Relaxed structures: AlB2N2P

In AlB2N2P, every P atom was replaced by As or Sb. Each began in the structure of AlB2N2P, and the atoms and the lattice relaxed within its symmetry.

AlB2N2P (Cm), unstable to distortion according to a learned potential, relaxed in PBEsol (Quantum ESPRESSO):
{"group": "Cm", "cell": {"a": 7.487, "b": 2.523, "c": 8.088, "beta": 109.2}, "sites": [["Al", "2a", 0.1019, 0, 0.9514], ["B", "2a", 0.1508, 0.5, 0.3793], ["B", "2a", 0.3382, 0, 0.6509], ["N", "2a", 0.2111, 0, 0.4667], ["N", "2a", 0.3981, 0.5, 0.7382], ["P", "2a", 0.4622, 0, 0.1459]]}

AlB2N2As (Cm), relaxed in PBEsol (Quantum ESPRESSO):
{"group": "Cm", "cell": {"a": 9.728, "b": 2.567, "c": 7.906, "beta": 110.89}, "sites": [["Al", "2a", 0.3952, 0.5, 0.0053], ["As", "2a", 0.1563, 0.5, 0.0874], ["B", "2a", 0.2293, 0.5, 0.3676], ["B", "2a", 0.3061, 0, 0.6608], ["N", "2a", 0.2535, 0, 0.459], ["N", "2a", 0.33, 0.5, 0.7523]]}

AlB2N2Sb (Cm), unstable to distortion according to a learned potential, relaxed in PBEsol (Quantum ESPRESSO):
{"group": "Cm", "cell": {"a": 8.763, "b": 2.608, "c": 8.256, "beta": 108.3}, "sites": [["Al", "2a", 0.09, 0, 0.9187], ["B", "2a", 0.1581, 0.5, 0.4051], ["B", "2a", 0.3474, 0, 0.6473], ["N", "2a", 0.2161, 0, 0.4803], ["N", "2a", 0.4066, 0.5, 0.7222], ["Sb", "2a", 0.4441, 0, 0.1589]]}
